Tetragonal AgScSe2 from first principles

AgScSe2 was built from AgBiSe2 (P4/mmm) by replacing Bi by Sc.

We optimised the atoms and lattice with plane-wave PBE in Quantum ESPRESSO, keeping the symmetry. For comparison we relaxed it with the machine-learned potential PET-OMat-S.

Computing times, on virtual CPUs of a shared server
Method | k-points | One run
PBE (Quantum ESPRESSO) | 9×9×7 | 1.8 min on 2 CPUs
rSCAN (VASP) | 9×9×7 | not given
PET-OMat-S | n/a | under 1 s on 1 CPU
One run is the wall time to compute the 4-atom cell from scratch, at fixed geometry with those k-points, plus any analysis of its bands, orbitals and charges, which differs between methods.

A machine-learned potential finds that this structure, once disturbed, distorts and gains at least 14 meV per atom. The density of states is a broadened average over interpolated bands, and can be 20% or more from the value at the Fermi level itself. The Fermi velocity is from interpolated bands, which at times puts it 10 to 20% too low.

The crystal is tetragonal (P4/mmm). Its primitive cell in POSCAR format:
AgScSe2
1.0
3.954 0 0
0 3.954 0
0 0 5.5126
Se Ag Sc
2 1 1
Direct
0 0 0.5
0.5 0.5 0
0 0 0
0.5 0.5 0.5

Property | PBE | PET-OMat-S
Formation energy (eV/atom) | −0.940 | −0.952
Volume per atom (Å³) | 21.55 | 21.53
Bulk modulus (GPa) | n/a | 75
Density of states at E_F (states/eV per atom) | 0.34 | n/a
Mean Fermi velocity (10⁵ m/s) | 5.0 | n/a

It has no band gap in PBE, and the states at the Fermi level are mainly Se p and Sc d. Local-orbital LDA in the program CP2K disagrees on the volume per atom, giving 19.94 Å³.

At 0 K, PET-OMat-S finds it unstable, with imaginary vibration at the zone centre (down to 69i cm⁻¹).